Relaxed structures: AlP

Biaxial strain was applied to AlP in the (001) plane. Positive strain is tensile. The atoms and the rest of the lattice relaxed, so that the only stress is the imposed one.

AlP (F-43m), -2% biaxial strain in the (001) plane, relaxed in PBEsol (Quantum ESPRESSO):
{"group": "I-4m2", "cell": {"a": 3.789, "c": 5.577}, "sites": [["Al", "2a", 0, 0, 0], ["P", "2c", 0, 0.5, 0.25]]}

AlP (F-43m), -2% biaxial strain in the (001) plane, relaxed in PBE (VASP):
{"group": "I-4m2", "cell": {"a": 3.815, "c": 5.611}, "sites": [["Al", "2a", 0, 0, 0], ["P", "2c", 0, 0.5, 0.25]]}

AlP (F-43m), -2% biaxial strain in the (001) plane, relaxed in r2SCAN (VASP):
{"group": "I-4m2", "cell": {"a": 3.792, "c": 5.577}, "sites": [["Al", "2a", 0, 0, 0], ["P", "2c", 0, 0.5, 0.25]]}

AlP (F-43m), -1% biaxial strain in the (001) plane, relaxed in PBEsol (Quantum ESPRESSO):
{"group": "I-4m2", "cell": {"a": 3.827, "c": 5.523}, "sites": [["Al", "2a", 0, 0, 0], ["P", "2c", 0, 0.5, 0.25]]}

AlP (F-43m), -1% biaxial strain in the (001) plane, relaxed in PBE (VASP):
{"group": "I-4m2", "cell": {"a": 3.854, "c": 5.559}, "sites": [["Al", "2a", 0, 0, 0], ["P", "2c", 0, 0.5, 0.25]]}

AlP (F-43m), +1% biaxial strain in the (001) plane, relaxed in PBEsol (Quantum ESPRESSO):
{"group": "I-4m2", "cell": {"a": 3.905, "c": 5.41}, "sites": [["Al", "2a", 0, 0, 0], ["P", "2c", 0, 0.5, 0.25]]}

AlP (F-43m), +1% biaxial strain in the (001) plane, relaxed in PBE (VASP):
{"group": "I-4m2", "cell": {"a": 3.932, "c": 5.451}, "sites": [["Al", "2a", 0, 0, 0], ["P", "2c", 0, 0.5, 0.25]]}

AlP (F-43m), +2% biaxial strain in the (001) plane, relaxed in PBE (VASP):
{"group": "I-4m2", "cell": {"a": 3.971, "c": 5.396}, "sites": [["Al", "2a", 0, 0, 0], ["P", "2c", 0, 0.5, 0.25]]}

AlP (F-43m), +2% biaxial strain in the (001) plane, relaxed in r2SCAN (VASP):
{"group": "I-4m2", "cell": {"a": 3.947, "c": 5.363}, "sites": [["Al", "2a", 0, 0, 0], ["P", "2d", 0, 0.5, 0.75]]}

AlP (F-43m), +2% biaxial strain in the (001) plane, other dimensions held, relaxed in PBE (VASP):
{"group": "I-4m2", "cell": {"a": 3.971, "c": 5.505}, "sites": [["Al", "2a", 0, 0, 0], ["P", "2c", 0, 0.5, 0.25]]}

AlP (F-43m), +2% biaxial strain in the (001) plane, other dimensions held, relaxed in r2SCAN (VASP):
{"group": "I-4m2", "cell": {"a": 3.947, "c": 5.472}, "sites": [["Al", "2a", 0, 0, 0], ["P", "2d", 0, 0.5, 0.75]]}
